Relaxed structures: CdHg4SSe4

In CdHg4SSe4, one Hg atom in 12 (next to 4 Se) was replaced by Zn, Ga or In. All runs used one cell of 30 atoms, in which the atoms and the lattice relaxed.

CdHg4SSe4 (F222), relaxed in r2SCAN:
{"group": "F222", "cell": {"a": 6.126, "b": 6.129, "c": 30.559}, "sites": [["Cd", "4b", 0, 0, 0.5], ["Hg", "8g", 0, 0, 0.1015], ["Hg", "8g", 0, 0, 0.2962], ["S", "4c", 0.25, 0.25, 0.25], ["Se", "8h", 0.25, 0.25, 0.0502], ["Se", "8h", 0.25, 0.25, 0.6527]]}

CdHg4SSe4 (F222), relaxed in PBEsol:
{"group": "F222", "cell": {"a": 6.074, "b": 6.077, "c": 30.31}, "sites": [["Cd", "4b", 0, 0, 0.5], ["Hg", "8g", 0, 0, 0.1015], ["Hg", "8g", 0, 0, 0.2961], ["S", "4c", 0.25, 0.25, 0.25], ["Se", "8h", 0.25, 0.25, 0.0502], ["Se", "8h", 0.25, 0.25, 0.6527]]}

CdHg4SSe4 (F222), relaxed in HSE06:
{"group": "F222", "cell": {"a": 6.123, "b": 6.125, "c": 30.521}, "sites": [["Cd", "4b", 0, 0, 0.5], ["Hg", "8g", 0, 0, 0.1016], ["Hg", "8g", 0, 0, 0.2964], ["S", "4c", 0.25, 0.25, 0.25], ["Se", "8h", 0.25, 0.25, 0.0504], ["Se", "8h", 0.25, 0.25, 0.6527]]}

Zn substituting for Hg (next to 4 Se) in CdHg4SSe4 (F222), 1 in 12, relaxed in r2SCAN:
30
Lattice="4.3074 4.3095 0 4.3049 -8.6164 0 2.1537 2.1547 -15.1877" pbc="T T T"
Se 8.613 -2.153 -13.732
Se 4.313 -2.133 -13.699
Se 4.3 2.135 -13.699
Hg 6.445 -6.452 -12.128
Hg 6.473 -2.163 -12.128
Hg 6.46 2.156 -12.12
Se 6.47 -0.006 -10.554
Se 6.45 4.317 -10.554
Se 6.459 -4.307 -10.546
Hg 4.308 -4.319 -8.964
Hg 8.61 -4.296 -8.964
Hg 4.307 0.001 -8.993
S 4.287 -2.154 -7.562
S 4.326 2.156 -7.562
S 8.613 -2.153 -7.526
Hg 6.435 -2.124 -6.131
Hg 2.178 2.125 -6.131
Hg 6.46 2.156 -6.105
Se 6.459 -4.307 -4.604
Se 2.298 -0.004 -4.521
Se 6.316 0.005 -4.521
Hg 4.264 -4.265 -3.082
Zn 4.307 0.001 -3.087
Hg 4.349 4.267 -3.082
Se 4.305 -6.462 -1.554
Se 4.303 -2.003 -1.642
Se 4.31 2.005 -1.642
Cd 2.153 -2.154 -0.089
Cd 6.431 -2.127 -0.056
Cd 2.182 2.129 -0.056

Zn substituting for Hg (next to 4 Se) in CdHg4SSe4 (F222), 1 in 12, relaxed in PBEsol:
30
Lattice="4.2718 4.2737 0 4.2691 -8.5447 0 2.1359 2.1368 -15.0744" pbc="T T T"
Se 4.277 -2.115 -13.594
Se 8.541 -2.135 -13.625
Se 4.265 2.117 -13.594
Hg 6.392 -6.399 -12.037
Hg 6.419 -2.144 -12.037
Hg 6.407 2.138 -12.03
Se 6.405 -4.271 -10.467
Se 6.415 -0.005 -10.475
Se 6.399 4.281 -10.475
Hg 4.272 -4.281 -8.898
Hg 8.539 -4.262 -8.898
Hg 4.271 0.001 -8.92
S 4.253 -2.137 -7.506
S 8.541 -2.135 -7.474
S 4.289 2.139 -7.506
Hg 6.384 -2.111 -6.089
Hg 2.158 2.113 -6.089
Hg 6.407 2.138 -6.066
Se 6.405 -4.271 -4.567
Se 2.272 -0.003 -4.493
Se 6.27 0.004 -4.493
Hg 4.228 -4.23 -3.056
Zn 4.271 0.001 -3.068
Hg 4.314 4.232 -3.056
Se 4.268 -1.99 -1.628
Se 4.273 1.992 -1.628
Se 4.27 -6.408 -1.542
Cd 2.135 -2.136 -0.087
Cd 6.379 -2.11 -0.053
Cd 2.163 2.112 -0.053

Zn substituting for Hg (next to 4 Se) in CdHg4SSe4 (F222), 1 in 12, relaxed in HSE06:
30
Lattice="4.3064 4.307 0 4.3042 -8.6118 0 2.1532 2.1535 -15.1859" pbc="T T T"
Se 8.611 -2.152 -13.712
Se 4.31 -2.135 -13.686
Se 4.301 2.136 -13.686
Hg 6.448 -6.451 -12.121
Hg 6.468 -2.16 -12.121
Hg 6.459 2.154 -12.113
Se 6.466 -0.005 -10.551
Se 6.451 4.313 -10.551
Se 6.458 -4.305 -10.546
Hg 4.307 -4.314 -8.973
Hg 8.608 -4.297 -8.973
Hg 4.306 0.001 -8.995
S 4.29 -2.154 -7.563
S 4.321 2.155 -7.563
S 8.611 -2.152 -7.535
Hg 6.438 -2.131 -6.132
Hg 2.173 2.133 -6.132
Hg 6.459 2.154 -6.113
Se 6.458 -4.305 -4.603
Se 2.28 -0.003 -4.536
Se 6.331 0.005 -4.536
Hg 4.264 -4.266 -3.083
Zn 4.306 0.001 -3.095
Hg 4.348 4.267 -3.083
Se 4.305 -6.459 -1.558
Se 4.303 -2.017 -1.637
Se 4.309 2.018 -1.637
Cd 2.152 -2.153 -0.078
Cd 6.434 -2.13 -0.049
Cd 2.177 2.132 -0.049

Ga substituting for Hg (next to 4 Se) in CdHg4SSe4 (F222), 1 in 12, relaxed in r2SCAN:
30
Lattice="4.3381 4.3243 0 4.3255 -8.6361 0 2.1691 2.1622 -15.2378" pbc="T T T"
Se 8.666 -2.152 -13.792
Se 4.343 -2.125 -13.741
Se 4.325 2.133 -13.741
Hg 6.47 -6.457 -12.158
Hg 6.523 -2.171 -12.158
Hg 6.503 2.166 -12.144
Se 6.497 -4.314 -10.58
Se 6.514 -0.006 -10.599
Se 6.492 4.338 -10.599
Hg 4.334 0.004 -9.053
Hg 4.328 -4.343 -9.011
Hg 8.666 -4.285 -9.011
S 4.299 -2.159 -7.588
S 4.369 2.167 -7.588
S 8.666 -2.152 -7.521
Hg 6.45 -2.176 -6.219
Hg 2.218 2.184 -6.219
Hg 6.503 2.166 -6.178
Se 6.497 -4.314 -4.596
Se 2.358 0.006 -4.496
Se 6.31 0.003 -4.496
Hg 4.291 -4.339 -3.124
Ga 4.334 0.004 -3.062
Hg 4.377 4.347 -3.124
Se 4.332 -2 -1.65
Se 4.336 2.008 -1.65
Se 4.328 -6.476 -1.52
Cd 2.165 -2.158 -0.059
Cd 6.483 -2.112 -0.018
Cd 2.185 2.121 -0.018

Ga substituting for Hg (next to 4 Se) in CdHg4SSe4 (F222), 1 in 12, relaxed in PBEsol:
30
Lattice="4.2988 4.2869 0 4.2881 -8.5632 0 2.1494 2.1435 -15.1214" pbc="T T T"
Se 8.589 -2.135 -13.678
Se 4.304 -2.108 -13.628
Se 4.287 2.116 -13.628
Hg 6.414 -6.406 -12.063
Hg 6.465 -2.15 -12.063
Hg 6.445 2.147 -12.051
Se 6.439 -4.278 -10.501
Se 6.455 -0.005 -10.515
Se 6.434 4.299 -10.515
Hg 4.295 0.004 -8.977
Hg 4.292 -4.303 -8.941
Hg 8.587 -4.253 -8.941
S 4.266 -2.141 -7.536
S 8.589 -2.135 -7.477
S 4.325 2.148 -7.536
Hg 6.399 -2.153 -6.168
Hg 2.191 2.16 -6.168
Hg 6.445 2.147 -6.139
Se 6.439 -4.278 -4.569
Se 2.313 0.005 -4.482
Se 6.277 0.002 -4.482
Hg 4.26 -4.291 -3.089
Ga 4.295 0.004 -3.052
Hg 4.33 4.298 -3.089
Se 4.295 -1.996 -1.628
Se 4.296 2.003 -1.628
Se 4.29 -6.422 -1.514
Cd 2.146 -2.14 -0.053
Cd 6.43 -2.096 -0.014
Cd 2.16 2.103 -0.014

In substituting for Hg (next to 4 Se) in CdHg4SSe4 (F222), 1 in 12, relaxed in r2SCAN:
30
Lattice="4.3591 4.3493 0 4.342 -8.6815 0 2.1796 2.1746 -15.3159" pbc="T T T"
Cd 4.353 0.006 -15.296
Cd 8.706 0.031 -15.285
Cd 4.36 4.33 -15.285
Se 4.354 -2.153 -13.781
Se 8.704 -2.16 -13.807
Se 4.353 2.164 -13.781
Hg 6.51 -6.497 -12.199
Hg 6.539 -2.173 -12.199
Hg 6.533 2.18 -12.186
Se 6.524 -4.335 -10.639
Se 6.538 0.001 -10.649
Se 6.528 4.36 -10.649
Hg 4.347 -4.36 -9.08
Hg 8.702 -4.31 -9.08
Hg 4.353 0.006 -9.108
S 4.339 -2.168 -7.66
S 4.368 2.179 -7.66
S 8.704 -2.16 -7.615
Hg 6.549 -6.477 -6.289
Hg 6.5 -2.193 -6.289
Hg 6.533 2.18 -6.3
Se 6.524 -4.335 -4.657
Se 2.227 0.003 -4.625
Se 6.48 0.008 -4.625
Hg 4.362 -4.398 -3.126
Hg 8.687 -4.272 -3.126
In 4.353 0.006 -3.095
Se 4.35 -2.131 -1.562
Se 4.356 2.143 -1.562
Se 4.345 -6.51 -1.497

In substituting for Hg (next to 4 Se) in CdHg4SSe4 (F222), 1 in 12, relaxed in PBEsol:
30
Lattice="4.3204 4.3085 0 4.3069 -8.6035 0 2.1602 2.1542 -15.1961" pbc="T T T"
Cd 4.316 0.004 -15.172
Cd 8.638 0.028 -15.166
Cd 4.314 4.29 -15.166
Se 4.318 -2.136 -13.665
Se 8.63 -2.143 -13.69
Se 4.314 2.145 -13.665
Hg 6.455 -6.442 -12.103
Hg 6.484 -2.153 -12.103
Hg 6.476 2.159 -12.094
Se 6.469 -4.297 -10.556
Se 6.48 0.001 -10.564
Se 6.472 4.316 -10.564
Hg 4.311 -4.317 -9.009
Hg 8.628 -4.278 -9.009
Hg 4.316 0.004 -9.028
S 4.304 -2.149 -7.604
S 8.63 -2.143 -7.567
S 4.328 2.158 -7.604
Hg 6.49 -6.42 -6.239
Hg 6.449 -2.175 -6.239
Hg 6.476 2.159 -6.25
Se 6.469 -4.297 -4.625
Se 2.191 0.004 -4.606
Se 6.441 0.005 -4.606
Hg 4.325 -4.345 -3.098
Hg 8.613 -4.249 -3.098
In 4.316 0.004 -3.078
Se 4.309 -6.451 -1.493
Se 4.315 -2.125 -1.538
Se 4.317 2.134 -1.538
